Hexagonal CdGeN2 from first principles

CdGeN2 was modelled from ZnGeN2 (P-6m2; itself made from BN by substitution) by replacing Zn by Cd.

How was it computed?
We optimised the atoms and lattice with plane-wave rev-vdW-DF2 in VASP, keeping the symmetry.

Computing times, on virtual CPUs of a shared server
Method | k-points | One run
rev-vdW-DF2 (VASP) | 14×14×7 | 3 min on 1 CPU
r2SCAN+rVV10 (VASP) | 14×14×7 | 10 min on 2 CPUs
One run is the wall time to compute the 4-atom cell from scratch, at fixed geometry with those k-points, plus any analysis of its bands, orbitals and charges, which differs between methods.

A machine-learned potential finds that this structure, once disturbed, distorts and gains at least 679 meV per atom. The density of states is a broadened average over interpolated bands, and can be 20% or more from the value at the Fermi level itself. The Fermi velocity is from interpolated bands, which at times puts it 10 to 20% too low.

Where are the atoms?
The crystal is hexagonal (P-6m2). Its primitive cell in extended XYZ format, in Å:
4
Lattice="3.4881 0 0 -1.7441 3.0208 0 0 0 6.1773" pbc="T T T"
N 1.744 1.007 0
N 0 2.014 3.089
Cd 0 0 0
Ge 0 0 3.089

What does the calculation predict?
Formation energy (eV/atom): rev-vdW-DF2 gives 1.030
Volume per atom (Å³): rev-vdW-DF2 gives 16.27
Density of states at E_F (states/eV per atom): rev-vdW-DF2 gives 0.57
Mean Fermi velocity (10⁵ m/s): rev-vdW-DF2 gives 3.0

It has no band gap in rev-vdW-DF2. With 18×18×9 k-points in place of 14×14×7, rev-vdW-DF2 gives a mean Fermi velocity of 3.3 × 10⁵ m/s.

What is known of its stability?
In rev-vdW-DF2 it is unstable against its elements.